Relaxed structures: Fe2Ta4S5Se5

In Fe2Ta4S5Se5, the spins of the Fe atoms were started parallel, alternating in sign from one plane of Fe to the next, or absent. Indices refer to the conventional cell of the ordered crystal (Cm). The atoms, the lattice and the sizes of the moments relaxed in each state.

Fe2Ta4S5Se5 (Cm), spins alternating (001) planes, relaxed in PBE+D3(BJ) (VASP):
{"group": "Cm", "cell": {"a": 12.51, "b": 3.304, "c": 15.375, "beta": 90.74}, "sites": [["Fe", "2a", 0.2056, 0.5, 0.2481], ["Fe", "2a", 0.2974, 0, 0.7531], ["S", "2a", 0.0898, 0.5, 0.3569], ["S", "2a", 0.1796, 0.5, 0.7492], ["S", "2a", 0.3237, 0, 0.2472], ["S", "2a", 0.3473, 0.5, 0.0462], ["S", "2a", 0.4117, 0, 0.8649], ["Se", "2a", 0.0696, 0.5, 0.1411], ["Se", "2a", 0.1283, 0, 0.95], ["Se", "2a", 0.1413, 0, 0.5447], ["Se", "2a", 0.3691, 0.5, 0.4539], ["Se", "2a", 0.4323, 0, 0.6471], ["Ta", "2a", 0.2208, 0, 0.1065], ["Ta", "2a", 0.227, 0, 0.3869], ["Ta", "2a", 0.2745, 0.5, 0.8925], ["Ta", "2a", 0.282, 0.5, 0.6119]]}

Fe2Ta4S5Se5 (Cm), no spin, relaxed in PBE+D3(BJ) (VASP):
{"group": "Cm", "cell": {"a": 12.474, "b": 3.297, "c": 15.4, "beta": 90.6}, "sites": [["Fe", "2a", 0.2046, 0.5, 0.247], ["Fe", "2a", 0.2924, 0, 0.7517], ["S", "2a", 0.0886, 0.5, 0.1365], ["S", "2a", 0.1524, 0, 0.9551], ["S", "2a", 0.1759, 0.5, 0.753], ["S", "2a", 0.3208, 0, 0.2507], ["S", "2a", 0.4098, 0, 0.6439], ["Se", "2a", 0.0682, 0.5, 0.3523], ["Se", "2a", 0.1305, 0, 0.5452], ["Se", "2a", 0.3591, 0.5, 0.4561], ["Se", "2a", 0.3723, 0.5, 0.0486], ["Se", "2a", 0.4298, 0, 0.8577], ["Ta", "2a", 0.2188, 0, 0.3877], ["Ta", "2a", 0.2262, 0, 0.1081], ["Ta", "2a", 0.2722, 0.5, 0.6135], ["Ta", "2a", 0.2783, 0.5, 0.8928]]}
